Computed properties of ZrPtS3Se (Cm)

ZrPtS3Se was derived from ZrSnS3Se (Cm; itself made from SnS2 by substitution) by replacing Sn by Pt.

Method
r2SCAN+D3(BJ): meta-GGA DFT (VASP), gave the structure
HSE06+D3(BJ): hybrid DFT (VASP), at the r2SCAN+D3(BJ) geometry
rev-vdW-DF2: plane-wave DFT (VASP), relaxed for itself

Computing times, on virtual CPUs of a shared Intel Xeon server
Method | k-points | One run
r2SCAN+D3(BJ) (VASP) | 8×5×8 | 4.7 min on 8 CPUs
rev-vdW-DF2 (VASP) | 8×5×8 | 2.9 min on 8 CPUs
SCAN+rVV10 (VASP) | 8×5×8 | 4.1 min on 6 CPUs
HSE06+D3(BJ) (VASP) | 5×3×5 | 37 min on 16 CPUs
One run is the wall time to compute the 12-atom cell from scratch, at fixed geometry with those k-points, plus any analysis of its bands, orbitals and charges, which differs between methods.

Spin-orbit coupling is left out of the properties listed below, though the crystal holds Pt. The formation energy's elemental references include the S8 molecule.

Structure
The crystal is monoclinic (Cm). Its primitive cell in extended XYZ format, in Å:
12
Lattice="0 3.6334 0 -1.5968 0 5.7937 12.0083 -1.8167 -0.2443" pbc="T T T"
S 1.244 1.817 1.283
S 3.605 0 2.968
S 4.648 1.817 -0.079
S 5.793 0 5.315
S 9.881 1.817 1.274
S 6.88 1.817 2.721
Se 0.283 0 4.334
Se 9.319 0 4.42
Zr 11.205 0 2.371
Zr 5.611 0 1.511
Pt -0.012 0 0.187
Pt 4.811 1.817 4.095

Properties
Property | r2SCAN+D3(BJ) | HSE06+D3(BJ) | rev-vdW-DF2
Band gap (eV) | 0.64 | 1.13 | 0.33
Formation energy (eV/atom) | −1.063 | n/a | −0.977
Volume per atom (Å³) | 20.95 | n/a | 20.66
Harmonic-mean electron mass (m_e) | 0.615 | n/a | 0.568
Harmonic-mean hole mass (m_e) | 0.93 | n/a | 0.69

In r2SCAN+D3(BJ) the gap is indirect; the valence edge is mainly Se p and S p; the conduction edge is mainly Pt d and S p.